Relaxed structures: Rb3Cr2Cl9

In Rb3Cr2Cl9, one Cr atom in 4 was replaced by Ta, W or Re. All runs used one cell of 28 atoms, in which the atoms and the lattice relaxed.

Rb3Cr2Cl9 (P63/mmc), spin-polarized, relaxed in r2SCAN+rVV10:
{"group": "P6_3/mmc", "cell": {"a": 6.914, "c": 17.449}, "sites": [["Cl", "6h", 0.0226, 0.5113, 0.75], ["Cl", "12k", 0.173, 0.3461, 0.5897], ["Cr", "4f", "1/3", "2/3", 0.6599], ["Rb", "2b", 0, 0, 0.25], ["Rb", "4f", "1/3", "2/3", 0.0724]]}

Ta substituting for Cr in Rb3Cr2Cl9 (P63/mmc), 1 in 4, spin-polarized, relaxed in r2SCAN:
28
Lattice="7.0586 0 0 -3.5293 6.1129 0 0 0 17.9675" pbc="T T T"
Rb 0 4.075 1.173
Cl 1.822 1.052 1.61
Cl 5.237 1.052 1.61
Cl 3.529 4.009 1.61
Cr 3.529 2.038 2.815
Rb 0 0 4.261
Cl 3.529 0.14 4.507
Cl 1.886 2.986 4.507
Cl 5.173 2.986 4.507
Ta 3.529 2.038 6.119
Cl 1.796 1.037 7.43
Cl 5.263 1.037 7.43
Cl 3.529 4.04 7.43
Rb 0 4.075 7.807
Rb 3.529 2.038 10.396
Cl 0 2.147 10.647
Cl -1.67 5.04 10.647
Cl 1.67 5.04 10.647
Cr 0 4.075 11.884
Rb 0 0 13.504
Cl -1.611 3.145 13.455
Cl 1.611 3.145 13.455
Cl 0 5.936 13.455
Cr 0 4.075 15.048
Cl 0 2.149 16.272
Cl -1.668 5.038 16.272
Cl 1.668 5.038 16.272
Rb 3.529 2.038 16.773

Ta substituting for Cr in Rb3Cr2Cl9 (P63/mmc), 1 in 4, spin-polarized, relaxed in PBEsol (doubtful):
28
Lattice="7.0012 0 0 -3.5006 6.0632 0 0 0 17.4046" pbc="T T T"
Rb 0 4.042 1.191
Cl 1.869 1.079 1.718
Cl 5.132 1.079 1.718
Cl 3.501 3.905 1.718
Cr 3.501 2.021 3.027
Rb 0 0 4.196
Cl -1.745 3.035 4.319
Cl 1.745 3.035 4.319
Cl 0 6.057 4.319
Ta 3.501 2.021 5.684
Cl 1.795 1.036 7.042
Cl 5.206 1.036 7.042
Cl 3.501 3.991 7.042
Rb 0 4.042 7.528
Rb 3.501 2.021 9.985
Cl 0 2.127 10.258
Cl -1.659 5 10.258
Cl 1.659 5 10.258
Cr 0 4.042 11.49
Cl -1.592 3.123 13.033
Cl 1.592 3.123 13.033
Cl 0 5.881 13.033
Rb 0 0 13.087
Cr 0 4.042 14.591
Cl 0 2.132 15.812
Cl -1.655 4.997 15.812
Cl 1.655 4.997 15.812
Rb 3.501 2.021 16.344

Ta substituting for Cr in Rb3Cr2Cl9 (P63/mmc), 1 in 4, spin-polarized, relaxed in r2SCAN+rVV10:
28
Lattice="6.9464 0 0 -3.4732 6.0157 0 0 0 17.613" pbc="T T T"
Rb 0 4.01 1.2
Cl 1.773 1.024 1.542
Cl 5.173 1.024 1.542
Cl 3.473 3.968 1.542
Cr 3.473 2.005 2.735
Rb 0 0 4.222
Cl 3.473 0.104 4.404
Cl 1.827 2.956 4.404
Cl 5.12 2.956 4.404
Ta 3.473 2.005 6.012
Cl 1.742 1.006 7.312
Cl 5.205 1.006 7.312
Cl 3.473 4.004 7.312
Rb 0 4.01 7.605
Rb 3.473 2.005 10.233
Cl 0 2.085 10.402
Cl -1.668 4.973 10.402
Cl 1.668 4.973 10.402
Cr 0 4.01 11.634
Rb 0 0 13.233
Cl -1.616 3.077 13.197
Cl 1.616 3.077 13.197
Cl 0 5.877 13.197
Cr 0 4.01 14.778
Cl 0 2.087 15.997
Cl -1.666 4.972 15.997
Cl 1.666 4.972 15.997
Rb 3.473 2.005 16.367

W substituting for Cr in Rb3Cr2Cl9 (P63/mmc), 1 in 4, spin-polarized, relaxed in r2SCAN:
28
Lattice="7.0558 0 0 -3.5279 6.1105 0 0 0 17.7508" pbc="T T T"
Rb 0 4.074 1.234
Cl 1.87 1.079 1.654
Cl 5.186 1.079 1.654
Cl 3.528 3.952 1.654
Cr 3.528 2.037 2.921
Rb 0 0 4.393
Cl 3.528 0.08 4.387
Cl 1.834 3.015 4.387
Cl 5.222 3.015 4.387
W 3.528 2.037 5.912
Cl 1.817 1.049 7.254
Cl 5.239 1.049 7.254
Cl 3.528 4.013 7.254
Rb 0 4.074 7.656
Rb 3.528 2.037 10.118
Cl 0 2.147 10.509
Cl -1.668 5.037 10.509
Cl 1.668 5.037 10.509
Cr 0 4.074 11.739
Rb 0 0 13.326
Cl -1.609 3.145 13.319
Cl 1.609 3.145 13.319
Cl 0 5.931 13.319
Cr 0 4.074 14.902
Cl 0 2.147 16.13
Cl -1.668 5.037 16.13
Cl 1.668 5.037 16.13
Rb 3.528 2.037 16.551

W substituting for Cr in Rb3Cr2Cl9 (P63/mmc), 1 in 4, spin-polarized, relaxed in PBEsol:
28
Lattice="6.9984 0 0 -3.4992 6.0608 0 0 0 17.3929" pbc="T T T"
Rb 0 4.041 1.223
Cl 1.87 1.08 1.711
Cl 5.128 1.08 1.711
Cl 3.499 3.901 1.711
Cr 3.499 2.02 3.021
Rb 0 0 4.27
Cl 3.499 0.008 4.312
Cl 1.757 3.026 4.312
Cl 5.241 3.026 4.312
W 3.499 2.02 5.67
Cl 1.816 1.049 7.036
Cl 5.182 1.049 7.036
Cl 3.499 3.963 7.036
Rb 0 4.041 7.475
Rb 3.499 2.02 9.872
Cl 0 2.132 10.262
Cl -1.653 4.995 10.262
Cl 1.653 4.995 10.262
Cr 0 4.041 11.487
Cl -1.586 3.125 13.035
Cl 1.586 3.125 13.035
Cl 0 5.872 13.035
Rb 0 0 13.062
Cr 0 4.041 14.592
Cl 0 2.133 15.811
Cl -1.652 4.994 15.811
Cl 1.652 4.994 15.811
Rb 3.499 2.02 16.327

W substituting for Cr in Rb3Cr2Cl9 (P63/mmc), 1 in 4, spin-polarized, relaxed in r2SCAN+rVV10:
28
Lattice="6.948 0 0 -3.474 6.0171 0 0 0 17.3842" pbc="T T T"
Rb 0 4.011 1.257
Cl 1.82 1.051 1.59
Cl 5.128 1.051 1.59
Cl 3.474 3.915 1.59
Cr 3.474 2.006 2.856
Rb 0 0 4.306
Cl 3.474 0.038 4.3
Cl 1.77 2.99 4.3
Cl 5.178 2.99 4.3
W 3.474 2.006 5.8
Cl 1.769 1.021 7.139
Cl 5.179 1.021 7.139
Cl 3.474 3.975 7.139
Rb 0 4.011 7.435
Rb 3.474 2.006 9.958
Cl 0 2.089 10.25
Cl -1.665 4.973 10.25
Cl 1.665 4.973 10.25
Cr 0 4.011 11.472
Rb 0 0 13.049
Cl -1.613 3.08 13.042
Cl 1.613 3.08 13.042
Cl 0 5.874 13.042
Cr 0 4.011 14.615
Cl 0 2.088 15.835
Cl -1.666 4.973 15.835
Cl 1.666 4.973 15.835
Rb 3.474 2.006 16.161

Re substituting for Cr in Rb3Cr2Cl9 (P63/mmc), 1 in 4, spin-polarized, relaxed in r2SCAN:
28
Lattice="7.0525 0 0 -3.5262 6.1076 0 0 0 17.6789" pbc="T T T"
Rb 0 4.072 1.234
Cl 1.863 1.076 1.672
Cl 5.189 1.076 1.672
Cl 3.526 3.956 1.672
Cr 3.526 2.036 2.935
Rb 0 0 4.368
Cl 3.526 0.08 4.429
Cl 1.833 3.014 4.429
Cl 5.22 3.014 4.429
Re 3.526 2.036 5.879
Cl 1.839 1.062 7.206
Cl 5.214 1.062 7.206
Cl 3.526 3.984 7.206
Rb 0 4.072 7.586
Rb 3.526 2.036 10.063
Cl 0 2.145 10.439
Cl -1.668 5.035 10.439
Cl 1.668 5.035 10.439
Cr 0 4.072 11.671
Cl -1.609 3.143 13.248
Cl 1.609 3.143 13.248
Cl 0 5.929 13.248
Rb 0 0 13.264
Cr 0 4.072 14.833
Cl 0 2.146 16.06
Cl -1.668 5.035 16.06
Cl 1.668 5.035 16.06
Rb 3.526 2.036 16.51

Re substituting for Cr in Rb3Cr2Cl9 (P63/mmc), 1 in 4, spin-polarized, relaxed in PBEsol:
28
Lattice="6.969 0 0 -3.4845 6.0353 0 0 0 17.5752" pbc="T T T"
Rb 0 4.024 1.17
Cl 1.84 1.062 1.676
Cl 5.129 1.062 1.676
Cl 3.485 3.91 1.676
Cr 3.485 2.012 2.938
Rb 0 0 4.311
Cl 3.485 0.084 4.402
Cl 1.815 2.976 4.402
Cl 5.154 2.976 4.402
Re 3.485 2.012 5.837
Cl 1.815 1.048 7.161
Cl 5.154 1.048 7.161
Cl 3.485 3.94 7.161
Rb 0 4.024 7.597
Rb 3.485 2.012 9.983
Cl 0 2.117 10.389
Cl -1.651 4.977 10.389
Cl 1.651 4.977 10.389
Cr 0 4.024 11.616
Rb 0 0 13.189
Cl -1.586 3.108 13.165
Cl 1.586 3.108 13.165
Cl 0 5.855 13.165
Cr 0 4.024 14.722
Cl 0 2.118 15.944
Cl -1.65 4.976 15.944
Cl 1.65 4.976 15.944
Rb 3.485 2.012 16.475

Re substituting for Cr in Rb3Cr2Cl9 (P63/mmc), 1 in 4, spin-polarized, relaxed in r2SCAN+rVV10:
28
Lattice="6.9418 0 0 -3.4709 6.0118 0 0 0 17.3394" pbc="T T T"
Rb 0 4.008 1.258
Cl 1.812 1.046 1.602
Cl 5.13 1.046 1.602
Cl 3.471 3.919 1.602
Cr 3.471 2.004 2.858
Rb 0 0 4.288
Cl 3.471 0.043 4.342
Cl 1.773 2.984 4.342
Cl 5.169 2.984 4.342
Re 3.471 2.004 5.781
Cl 1.787 1.032 7.103
Cl 5.155 1.032 7.103
Cl 3.471 3.948 7.103
Rb 0 4.008 7.393
Rb 3.471 2.004 9.919
Cl 0 2.085 10.204
Cl -1.665 4.969 10.204
Cl 1.665 4.969 10.204
Cr 0 4.008 11.428
Rb 0 0 13.008
Cl -1.612 3.077 12.996
Cl 1.612 3.077 12.996
Cl 0 5.87 12.996
Cr 0 4.008 14.571
Cl 0 2.085 15.79
Cl -1.665 4.969 15.79
Cl 1.665 4.969 15.79
Rb 3.471 2.004 16.138
